CaSn2Ge2 (P-3m1)

CaSn2Ge2 was modelled from CaAl2Ge2 (P-3m1) by replacing Al by Sn.

How was it computed?
The geometry is from PBEsol (420 eV cutoff) under symmetry constraints. Values from the machine-learned potential MACE-MPA-0 follow a separate relaxation.

Computing times, on virtual CPUs of a shared Intel Xeon (Granite Rapids) server
Method | k-points | One run
PBEsol | 10×10×5 | 22 s on 1 CPU
r2SCAN | 10×10×5 | 59 s on 1 CPU
MACE-MPA-0 | n/a | under 1 s on 1 CPU
One run is the wall time to compute the 5-atom cell from scratch, at fixed geometry with those k-points, plus any analysis of its bands, orbitals and charges, which differs between methods.

The cell's proportions changed by 24% as it relaxed. PBEsol: This metal's shear constants change too much with the k-mesh or smearing to give. The plasma energy is the unscreened one, from the bands' slopes on the Fermi surface, which was sampled on a fine grid of its own, and not on the k-mesh. It is not the plasmon's energy, which is shifted by transitions between bands. Among metals that have been measured, Drude fits to optical data mostly come within 10% of such values for simple and noble metals. They are up to about 40% lower for transition metals and their compounds, and lower still for strongly correlated ones. The mean over directions is a root mean square, and can be far from the value in any one direction: here the values in the basal plane and along c differ by a factor of up to 1.6. The resistivity is only the part that phonons cause in a perfect, ordered crystal, by the Boltzmann equation with harmonic phonons and no thermal expansion. In tests, half of 39 compounds measured 1.2 to 2 times PBEsol's, in part from their defects. A third measured more, carbides often several times as much, and a few somewhat less. The mean over directions is the inverse of the mean conductivity, and is near a polycrystal's value.

Where are the atoms?
The crystal is trigonal (P-3m1). Its primitive cell in POSCAR format:
CaSn2Ge2
1.0
4.7574 0 0
-2.3787 4.1201 0
0 0 6.4857
Sn Ca Ge
2 1 2
Direct
0.6667 0.3333 0.3398
0.3333 0.6667 0.6602
0 0 0
0.3333 0.6667 0.2338
0.6667 0.3333 0.7662

What does the calculation predict?
Property | Method and value
Formation energy (eV/atom) | PBEsol gives −0.249, MACE-MPA-0 gives −0.175
Volume per atom (Å³) | PBEsol gives 25.42, MACE-MPA-0 gives 26.88
Resistivity from phonons at 300 K (mean over directions), in μΩ cm | PBEsol gives 32.9
Drude plasma energy (mean over directions), in eV | PBEsol gives 4.25

It has no band gap in PBEsol.

What is known of its stability?
At 0 K, PBEsol finds no imaginary vibration in a supercell of 90 atoms, though MACE-MPA-0 finds almost no stiffness against one strain.